Relaxed structures: CdGeNSb

In CdGeNSb, every Sb atom was replaced by P, As or Bi. Each began in the structure of CdGeNSb, and the atoms and the lattice relaxed within its symmetry.

CdGeNP (P3m1), relaxed in PBE (VASP):
{"group": "P3m1", "cell": {"a": 3.716, "c": 6.28}, "sites": [["Cd", "1c", "2/3", "1/3", 0.9637], ["Ge", "1a", 0, 0, 0.556], ["N", "1a", 0, 0, 0.845], ["P", "1c", "2/3", "1/3", 0.3853]]}

CdGeNAs (P3m1), held on the lattice of CdGeNSb, relaxed in PBE (VASP):
{"group": "P3m1", "cell": {"a": 3.97, "c": 6.713}, "sites": [["As", "1c", "2/3", "1/3", 0.3948], ["Cd", "1c", "2/3", "1/3", 0.9394], ["Ge", "1a", 0, 0, 0.5695], ["N", "1a", 0, 0, 0.8462]]}
